Computed properties of PdAgSn (P4/nmm)

PdAgSn was built from PdNiSn (P4/nmm) by replacing Ni by Ag.

How was it computed?
Structure relaxed by PBEsol in the program VASP. Also run on that structure: the hybrid HSE06 (VASP). Relaxed separately: the machine-learned potential MACE-MPA-0 and r2SCAN (GPAW).

Computing times, on virtual CPUs of a shared AMD EPYC server
Method | k-points | One run
PBEsol (VASP) | 9×9×6 | not given
r2SCAN (GPAW) | 9×9×6 | 4.1 min on 8 CPUs
HSE06 (VASP) | 8×8×6 | not given
MACE-MPA-0 | n/a | under 1 s on 1 CPU
One run is the wall time to compute the 6-atom cell from scratch, at fixed geometry with those k-points, plus any analysis of its bands, orbitals and charges, which differs between methods. HSE06 (VASP) takes its exact exchange from every second k-point along each axis.

A machine-learned potential finds that this structure, once disturbed, distorts and gains at least 21 meV per atom. HSE06 tends to make a metal's bands too wide and its moments too large, so a GGA is often nearer to measurement. The density of states is a broadened average over interpolated bands, and can be 20% or more from the value at the Fermi level itself.

What does the calculation predict?
Formation energy (eV/atom): PBEsol gives −0.259, MACE-MPA-0 gives −0.252, r2SCAN gives −0.202
Volume per atom (Å³): PBEsol gives 18.23, MACE-MPA-0 gives 19.49, r2SCAN gives 18.80
Density of states at E_F (states/eV per atom): PBEsol gives 0.43, HSE06 gives 0.30, r2SCAN gives 0.41

It has no band gap in PBEsol. It has none in HSE06 either.

What is known of its stability?
At 0 K, MACE-MPA-0 finds almost no stiffness against one strain.

Where are the atoms?
The crystal is tetragonal, P4/nmm (No. 129, origin choice 1), with a = 3.940 Å, c = 7.045 Å. Its sites are Ag 2a (0, 0, 0); Pd 2c (1/2, 0, 0.293); Sn 2c (0, 1/2, 0.326).